Relaxed structures: Cd3ZnSSe3

One point defect at a time was put into Cd3ZnSSe3: S vacancy; Zn vacancy; Se vacancy (site 3 of 3). The perfect cell has 32 atoms. Its lattice was held, and the atoms relaxed.

Cd3ZnSSe3 (Pm), relaxed in r2SCAN:
{"group": "Pm", "cell": {"a": 6.891, "b": 4.171, "c": 7.319, "beta": 90.37}, "sites": [["Cd", "1a", 0.5196, 0, 0.6755], ["Cd", "1a", 0.9937, 0, 0.344], ["Cd", "1b", 0.4963, 0.5, 0.1588], ["S", "1a", 0.8898, 0, 0.6835], ["Se", "1a", 0.3777, 0, 0.3415], ["Se", "1b", 0.3521, 0.5, 0.8271], ["Se", "1b", 0.8798, 0.5, 0.1452], ["Zn", "1b", 0.9943, 0.5, 0.8243]]}

Cd3ZnSSe3 (Pm), relaxed in PBEsol:
{"group": "Pm", "cell": {"a": 6.837, "b": 4.139, "c": 7.254, "beta": 90.32}, "sites": [["Cd", "1a", 0.5206, 0, 0.6754], ["Cd", "1a", 0.9934, 0, 0.3443], ["Cd", "1b", 0.4962, 0.5, 0.1589], ["S", "1a", 0.89, 0, 0.6835], ["Se", "1a", 0.3771, 0, 0.3417], ["Se", "1b", 0.3528, 0.5, 0.8268], ["Se", "1b", 0.8795, 0.5, 0.1458], ["Zn", "1b", 0.9939, 0.5, 0.8237]]}

A neutral S vacancy in Cd3ZnSSe3 (Pm), 32-atom cell, relaxed in r2SCAN:
31
Lattice="-6.8673 0 7.2969 6.9146 0 7.3413 -6.8909 8.3424 -0.0222" pbc="T T T"
Se -4.352 6.45 1.386
S -0.823 0 2.391
Cd -3.369 4.224 2.352
Cd -6.919 4.136 4.812
Se -4.268 4.186 4.842
Cd -0.028 4.206 4.835
Cd 0.031 0 4.871
Se 2.621 0 4.865
Cd -3.639 2.034 6.193
Se -0.926 2.1 6.237
Cd 3.527 2.065 6.188
Se -7.817 6.243 6.215
Cd -10.53 6.309 6.17
Cd -3.364 6.277 6.165
Se -0.732 6.335 6.252
Zn 0.113 2.725 8.308
Zn -6.778 5.617 8.286
Zn -6.823 1.943 8.595
Se 2.415 2.107 8.59
Se -4.476 6.235 8.568
Zn 0.068 6.4 8.617
Se -4.328 1.893 8.705
S -7.648 3.983 9.636
Cd -3.345 4.119 9.671
S -0.757 4.359 9.659
Cd 3.537 0 9.822
Cd -2.621 0 9.942
Cd -0.376 0 11.612
Se 2.366 0 12.132
Se -4.245 4.156 12.162
Se -0.709 2.007 13.572

A neutral S vacancy in Cd3ZnSSe3 (Pm), 32-atom cell, relaxed in PBEsol:
31
Lattice="-6.817 0 7.2347 6.8573 0 7.2725 -6.8371 8.2778 -0.0189" pbc="T T T"
Se -4.31 6.412 1.382
Cd -3.342 4.19 2.327
S -0.816 0 2.374
Cd 0.034 0 4.827
Se 2.61 0 4.798
Cd -6.872 4.111 4.777
Se -4.241 4.158 4.797
Cd -0.034 4.167 4.796
Cd -3.619 2.023 6.138
Cd 3.498 2.047 6.127
Cd -3.339 6.23 6.108
Cd -10.456 6.255 6.119
Se -0.932 2.077 6.174
Se -7.769 6.201 6.155
Se -0.725 6.293 6.188
Zn 0.099 2.684 8.247
Zn -6.738 5.594 8.228
Zn -6.775 1.933 8.527
Se 2.402 2.084 8.51
Se -4.435 6.193 8.491
Zn 0.062 6.344 8.546
Se -4.29 1.866 8.636
S -7.598 3.95 9.56
Cd -3.322 4.088 9.581
S -0.76 4.327 9.579
Cd 3.512 0 9.743
Cd -2.591 0 9.84
Cd -0.378 0 11.515
Se 2.327 0 12.027
Se -4.221 4.12 12.051
Se -0.705 1.985 13.442

A neutral Zn vacancy in Cd3ZnSSe3 (Pm), 32-atom cell, relaxed in r2SCAN:
31
Lattice="-6.8673 0 7.2969 6.9146 0 7.3413 -6.8909 8.3424 -0.0222" pbc="T T T"
Se -4.475 6.263 1.234
S -0.772 0.079 2.305
Cd -3.345 4.088 2.285
Cd -6.913 4.223 4.737
Se -4.245 0.004 4.791
Se 2.6 0.027 4.831
Cd -0.078 0.076 4.807
Cd -0.078 4.095 4.807
Se -4.245 4.167 4.791
Cd -3.336 2.086 6.129
Cd -10.319 6.238 6.107
Cd -3.428 6.276 6.129
Se -0.745 2.086 6.326
Cd 3.475 2.086 6.256
Se -0.791 6.242 6.272
Se -7.682 6.271 6.25
Zn -6.871 2.086 8.549
Se -4.389 2.086 8.56
Se 2.291 2.086 8.561
Zn -6.949 6.176 8.648
Se -4.451 6.251 8.553
Zn -0.058 6.338 8.67
Cd 3.569 0.083 9.626
S -7.639 4.092 9.602
Cd -3.224 4.202 9.69
S -0.751 4.406 9.7
S -7.642 8.108 9.678
Cd -10.115 8.311 9.668
Se -4.267 4.145 12.127
Cd -6.889 8.291 12.056
Se -0.738 2.086 13.523

A neutral Zn vacancy in Cd3ZnSSe3 (Pm), 32-atom cell, relaxed in PBEsol:
31
Lattice="-6.817 0 7.2347 6.8573 0 7.2725 -6.8371 8.2778 -0.0189" pbc="T T T"
Se -4.437 6.214 1.229
S -0.774 0.078 2.292
Cd -3.325 4.043 2.259
Se -4.219 0.011 4.748
Se -4.219 4.127 4.748
Cd -6.868 4.192 4.689
Se 2.574 0.028 4.786
Cd -0.085 0.087 4.768
Cd -0.085 4.052 4.768
Cd -3.296 2.069 6.078
Cd -10.243 6.192 6.054
Cd -3.406 6.224 6.073
Cd 3.447 2.069 6.207
Se -7.625 6.224 6.191
Se -0.788 6.192 6.21
Se -0.722 2.069 6.308
Zn -6.818 2.069 8.48
Se -4.348 2.069 8.491
Se 2.228 2.069 8.477
Se -4.417 6.203 8.482
Zn -6.905 6.129 8.58
Zn -0.068 6.288 8.599
Cd 3.532 0.096 9.532
S -7.591 4.061 9.526
Cd -3.19 4.175 9.61
S -0.73 4.334 9.588
S -7.567 8.083 9.57
Cd -10.027 8.242 9.591
Cd -6.848 8.225 11.943
Se -4.243 4.11 12.02
Se -0.74 2.069 13.399

A neutral Se vacancy (site 3 of 3) in Cd3ZnSSe3 (Pm), 32-atom cell, relaxed in r2SCAN:
31
Lattice="-6.8673 0 7.2969 6.9146 0 7.3413 -6.8909 8.3424 -0.0222" pbc="T T T"
Se -4.415 6.378 1.426
S -0.786 0 2.281
Cd -3.341 4.111 2.321
Cd -6.854 4.136 4.748
Se -4.056 0 4.847
Cd -0.762 0 4.796
Cd 0.036 4.207 4.77
Se -4.196 4.331 4.839
Cd 3.429 1.526 5.775
Cd -3.461 6.817 5.753
Se -7.694 6.2 6.248
Se -0.786 6.281 6.233
Se -0.804 2.142 6.271
Cd -3.484 2.213 6.274
Cd -10.375 6.129 6.252
Se 2.497 2.064 8.337
Se -4.394 6.278 8.315
Zn 0.025 2.03 8.64
Zn -6.861 2.115 8.579
Zn 0.03 6.227 8.601
Zn -6.866 6.312 8.618
Se -4.392 1.965 8.745
Cd 3.523 0 9.601
S -7.61 4.19 9.596
Cd -3.317 4.231 9.64
S -0.719 4.152 9.618
S -0.73 0 9.727
Cd -3.356 0 10.39
Cd 0.196 0 12.163
Se -4.172 4.011 12.158
Se -0.763 2.061 13.552

A neutral Se vacancy (site 3 of 3) in Cd3ZnSSe3 (Pm), 32-atom cell, relaxed in PBEsol:
31
Lattice="-6.817 0 7.2347 6.8573 0 7.2725 -6.8371 8.2778 -0.0189" pbc="T T T"
Se -4.377 6.335 1.423
S -0.784 0 2.258
Cd -3.315 4.079 2.3
Cd -6.802 4.103 4.703
Cd 0.035 4.175 4.722
Se -4.025 0 4.809
Cd -0.771 0 4.755
Se -4.165 4.304 4.799
Cd 3.406 1.506 5.715
Cd -3.432 6.771 5.696
Se -0.802 2.133 6.214
Cd -3.459 2.199 6.222
Cd -10.296 6.079 6.203
Se -7.639 6.145 6.195
Se -0.787 6.232 6.173
Se -4.359 6.229 8.231
Se 2.478 2.049 8.25
Zn -6.814 2.096 8.511
Zn 0.023 6.181 8.53
Zn 0.02 2.014 8.569
Zn -6.817 6.264 8.551
Se -4.357 1.942 8.676
Cd 3.492 0 9.514
S -0.721 4.119 9.532
S -7.558 4.158 9.513
S -0.731 0 9.646
Cd -3.295 4.198 9.553
Cd -3.324 0 10.31
Cd 0.191 0 12.055
Se -4.145 3.974 12.052
Se -0.766 2.046 13.427
